Computed properties of RbMoTeO6 (P-31c)

RbMoTeO6 was derived from RbMoTeO6 (P312) by rearranging the Mo and Te atoms into a pattern of space group P-31c.

How was it computed?
VASP relaxed the cell in r2SCAN, with PBE PAW potentials (O, Rb_sv, Mo_sv, Te), a 520 eV cutoff, Gaussian smearing of 0.1 eV. A copy was also relaxed with the machine-learned potential SevenNet-0.

Computing times, on virtual CPUs of a shared Intel Xeon server
Method | k-points | One run
r2SCAN (VASP) | 7×7×3 | not given
r2SCAN (GPAW) | 7×7×3 | 24 min on 8 CPUs
r2SCAN-L (VASP) | 7×7×3 | not given
HSE06 (VASP) | 4×4×2 | not given
SevenNet-0 | n/a | under 1 s on 1 CPU
PBEsol+DMFT (w2dynamics) | 8×8×4 | not given
One run is the wall time to compute the 18-atom cell from scratch, at fixed geometry with those k-points, plus any analysis of its bands, orbitals and charges, which differs between methods. DMFT's k-points and times are for primitive cells, which can have fewer atoms, and one run covers its bands and all the iterations of its loop.

The density of states is a broadened average over interpolated bands, and can be 20% or more from the value at the Fermi level itself.

What does the calculation predict?
Formation energy (eV/atom): r2SCAN gives −1.725
Volume per atom (Å³): r2SCAN gives 16.88, SevenNet-0 gives 17.31
Density of states within 0.4 eV of E_F (states/eV per atom): r2SCAN gives 0.18

It has no band gap in r2SCAN, and the states at the Fermi level are mainly Mo d and O p. Dynamical mean-field theory (PBEsol+DMFT in w2dynamics; U = 3.7 eV and J = 0.53 eV on Mo d; a static U of 8 eV on O p and 2 eV on Te p) describes the paramagnet at 600 K. Such results depend on U and J, and some true Mott insulators stay metals. The paramagnet is a metal whose quasiparticles are damped, so its mass enhancement is rough. It has a mass enhancement of 1.7 and no large unscreened d moment.

What is known of its stability?
At 0 K, SevenNet-0 finds it unstable, with imaginary vibration at the zone centre (down to 156i cm⁻¹).

Where are the atoms?
data_RbMoTeO6
_symmetry_space_group_name_H-M 'P-31c'
_symmetry_Int_Tables_number 163
_cell_length_a 5.331
_cell_length_b 5.331
_cell_length_c 12.342
_cell_angle_alpha 90
_cell_angle_beta 90
_cell_angle_gamma 120
loop_
_atom_site_label
_atom_site_fract_x
_atom_site_fract_y
_atom_site_fract_z
O1 0.0031 0.5907 0.1592
Rb1 0 0 0
Mo1 0.3333 0.6667 0.25
Te1 0.6667 0.3333 0.25